Relaxed structures: Ga3As2Sb

A uniaxial stress strained Ga3As2Sb along [001]. Positive strain is tensile. Indices refer to the conventional cell of the ordered crystal (Cm). On the cubic axes of the simpler crystal in which As and Sb aren't told apart, [001] is of the type <211>. The atoms and the rest of the lattice relaxed, so that the only stress is the imposed one.

Ga3As2Sb (Cm), relaxed in PBE (GPAW):
{"group": "Cm", "cell": {"a": 21.732, "b": 4.191, "c": 7.251, "beta": 109.43}, "sites": [["As", "2a", 0.1247, 0, 0.1256], ["As", "2a", 0.1253, 0.5, 0.6252], ["As", "2a", 0.2902, 0.5, 0.1189], ["As", "2a", 0.4602, 0, 0.1307], ["Ga", "2a", 0.0012, 0, 0.0124], ["Ga", "2a", 0.0045, 0.5, 0.4947], ["Ga", "2a", 0.162, 0, 0.4962], ["Ga", "2a", 0.1654, 0.5, 0.9986], ["Ga", "2a", 0.3306, 0.5, 0.4813], ["Ga", "2a", 0.3361, 0, 0.0157], ["Sb", "2a", 0.2906, 0, 0.6264], ["Sb", "2a", 0.4592, 0.5, 0.6242]]}

Ga3As2Sb (Cm), -1.6% uniaxial strain along [001], relaxed in PBE (GPAW):
{"group": "Cm", "cell": {"a": 21.698, "b": 4.214, "c": 7.135, "beta": 108.76}, "sites": [["As", "2a", 0.0399, 0.5, 0.8701], ["As", "2a", 0.2099, 0, 0.8823], ["As", "2a", 0.3748, 0, 0.3756], ["As", "2a", 0.3754, 0.5, 0.8756], ["Ga", "2a", 0.1635, 0.5, 0.983], ["Ga", "2a", 0.1694, 0, 0.5176], ["Ga", "2a", 0.3344, 0, 0.0007], ["Ga", "2a", 0.338, 0.5, 0.5033], ["Ga", "2a", 0.4953, 0, 0.5038], ["Ga", "2a", 0.4986, 0.5, 0.9866], ["Sb", "2a", 0.0411, 0, 0.377], ["Sb", "2a", 0.2097, 0.5, 0.3743]]}

Ga3As2Sb (Cm), -0.8% uniaxial strain along [001], relaxed in PBE (GPAW):
{"group": "Cm", "cell": {"a": 21.718, "b": 4.201, "c": 7.193, "beta": 109.1}, "sites": [["As", "2a", 0.1246, 0, 0.125], ["As", "2a", 0.1252, 0.5, 0.6248], ["As", "2a", 0.2901, 0.5, 0.1183], ["As", "2a", 0.4602, 0, 0.1303], ["Ga", "2a", 0.0013, 0, 0.0129], ["Ga", "2a", 0.0046, 0.5, 0.4954], ["Ga", "2a", 0.162, 0, 0.4964], ["Ga", "2a", 0.1655, 0.5, 0.9989], ["Ga", "2a", 0.3306, 0.5, 0.4818], ["Ga", "2a", 0.3363, 0, 0.0163], ["Sb", "2a", 0.2904, 0, 0.6261], ["Sb", "2a", 0.459, 0.5, 0.6237]]}

Ga3As2Sb (Cm), +0.8% uniaxial strain along [001], relaxed in PBE (GPAW):
{"group": "Cm", "cell": {"a": 21.721, "b": 4.182, "c": 7.309, "beta": 109.56}, "sites": [["As", "2a", 0.1248, 0, 0.1233], ["As", "2a", 0.1254, 0.5, 0.6252], ["As", "2a", 0.2902, 0.5, 0.4609], ["As", "2a", 0.4602, 0, 0.7894], ["Ga", "2a", 0.0012, 0, 0.9903], ["Ga", "2a", 0.0044, 0.5, 0.5148], ["Ga", "2a", 0.162, 0, 0.828], ["Ga", "2a", 0.1652, 0.5, 0.3322], ["Ga", "2a", 0.3305, 0.5, 0.1802], ["Ga", "2a", 0.336, 0, 0.6568], ["Sb", "2a", 0.2908, 0, 0.9548], ["Sb", "2a", 0.4594, 0.5, 0.2941]]}

Ga3As2Sb (Cm), +1.6% uniaxial strain along [001], relaxed in PBE (GPAW):
{"group": "Cm", "cell": {"a": 21.695, "b": 4.173, "c": 7.367, "beta": 109.59}, "sites": [["As", "2a", 0.1248, 0, 0.1229], ["As", "2a", 0.1255, 0.5, 0.6251], ["As", "2a", 0.2903, 0.5, 0.4605], ["As", "2a", 0.4602, 0, 0.7892], ["Ga", "2a", 0.0011, 0, 0.9905], ["Ga", "2a", 0.0043, 0.5, 0.5152], ["Ga", "2a", 0.162, 0, 0.8281], ["Ga", "2a", 0.1651, 0.5, 0.3321], ["Ga", "2a", 0.3305, 0.5, 0.1806], ["Ga", "2a", 0.3358, 0, 0.657], ["Sb", "2a", 0.291, 0, 0.9549], ["Sb", "2a", 0.4595, 0.5, 0.2939]]}

Ga3As2Sb (Cm), +1.6% uniaxial strain along [001], other dimensions held, relaxed in PBE (GPAW):
{"group": "Cm", "cell": {"a": 21.771, "b": 4.191, "c": 7.367, "beta": 109.71}, "sites": [["As", "2a", 0.1248, 0, 0.1266], ["As", "2a", 0.1254, 0.5, 0.6256], ["As", "2a", 0.2903, 0.5, 0.1202], ["As", "2a", 0.4603, 0, 0.1314], ["Ga", "2a", 0.0011, 0, 0.0117], ["Ga", "2a", 0.0043, 0.5, 0.4935], ["Ga", "2a", 0.1619, 0, 0.4958], ["Ga", "2a", 0.1652, 0.5, 0.998], ["Ga", "2a", 0.3305, 0.5, 0.4805], ["Ga", "2a", 0.3359, 0, 0.0147], ["Sb", "2a", 0.2909, 0, 0.627], ["Sb", "2a", 0.4595, 0.5, 0.6251]]}
